Relaxed structures: ZrPbPBr

In a sheet of ZrPbPBr, every Zr atom was replaced by Ti or Hf. Each began in the structure of ZrPbPBr, and the atoms and the in-plane lattice relaxed within its symmetry.

A sheet of TiPbPBr, spin-polarized, relaxed in PBEsol (GPAW):
8
Lattice="3.4375 0 0 0 6.6763 0 0 0 20.2129" pbc="T T F"
Br 0 2.086 6.989
Pb 0 5.526 8.13
Ti 1.719 1.795 8.907
P 1.719 3.945 10.006
P 0 0.607 10.207
Ti 0 5.134 11.305
Pb 1.719 2.188 12.083
Br 1.719 5.424 13.224

A sheet of HfPbPBr, relaxed in PBEsol (GPAW):
8
Lattice="3.5507 0 0 0 6.0538 0 0 0 20.437" pbc="T T F"
Br 0 1.7 6.539
Pb 0 4.627 8.257
Hf 1.775 2.069 8.594
P 0 0.684 9.854
P 1.775 3.711 10.583
Hf 0 5.096 11.843
Pb 1.775 1.6 12.18
Br 1.775 4.727 13.898

A sheet of TiPbPBr, held on the lattice of ZrPbPBr, spin-polarized, relaxed in PBEsol (GPAW):
8
Lattice="3.5624 0 0 0 6.0663 0 0 0 20.4324" pbc="T T F"
Br 0 1.726 6.775
Pb 0 4.632 8.318
Ti 1.781 2.016 8.739
P 0 0.725 9.929
P 1.781 3.759 10.504
Ti 0 5.05 11.694
Pb 1.781 1.599 12.114
Br 1.781 4.759 13.658
